Trigonal Ir2Cu3 from first principles

The starting structure is a calculated one from the Alexandria database (agm003288073).

The geometry is from r2SCAN (our DFT code, 500 eV cutoff) under symmetry constraints. Single-point runs followed with the hybrid HSE06 (our DFT code). Values from PBEsol (our DFT code) and the machine-learned potential MACE-MPA-0 follow a separate relaxation.

Computing times, on virtual CPUs of a shared AMD EPYC server
Method | k-points | One run
r2SCAN (our DFT code) | 17×17×17 | 1.7 min on 2 CPUs
r2SCAN (VASP) | 17×17×17 | not given
PBEsol (our DFT code) | 17×17×17 | 2 min on 1 CPU
r2SCAN+SOC (our DFT code) | 17×17×17 | 88 s on 6 CPUs
HSE06 (our DFT code) | 16×16×16 | 76 s on 16 CPUs
HISS (our DFT code) | 16×16×16 | 3.1 min on 16 CPUs
MACE-MPA-0 | n/a | under 1 s on 1 CPU
One run is the wall time to compute the 5-atom cell from scratch, at fixed geometry with those k-points, plus any analysis of its bands, orbitals and charges, which differs between methods.

HSE06 tends to make a metal's bands too wide and its moments too large, so a GGA is often nearer to measurement. The density of states is a broadened average over interpolated bands, and can be 20% or more from the value at the Fermi level itself.

Property | r2SCAN | HSE06 | PBEsol | MACE-MPA-0
Formation energy (eV/atom) | 0.067 | n/a | 0.073 | 0.071
Volume per atom (Å³) | 12.86 | n/a | 12.71 | 13.28
Bulk modulus (GPa) | n/a | n/a | 237 | 205
Density of states at E_F (states/eV per atom) | 0.62 | 0.45 | 0.64 | n/a
Shear modulus (GPa) | n/a | n/a | 112 | 88
Debye temperature from elasticity (K) | n/a | n/a | 389 | 348
Highest phonon at Γ (cm⁻¹) | n/a | n/a | 259 | 228

It has no band gap in r2SCAN, and the states at the Fermi level are mainly Ir d. It has none in HSE06 or HISS either.

At 0 K, PBEsol finds no imaginary vibration at the zone centre. In r2SCAN it is unstable against its elements.

{"space_group": "R-3m (No. 166, hexagonal axes)", "abc_angstrom": [2.664, 2.664, 31.372], "angles": [90, 90, 120], "sites": [["Cu", "3a", 0, 0, 0], ["Cu", "6c", 0, 0, 0.3965], ["Ir", "6c", 0, 0, 0.2018]]}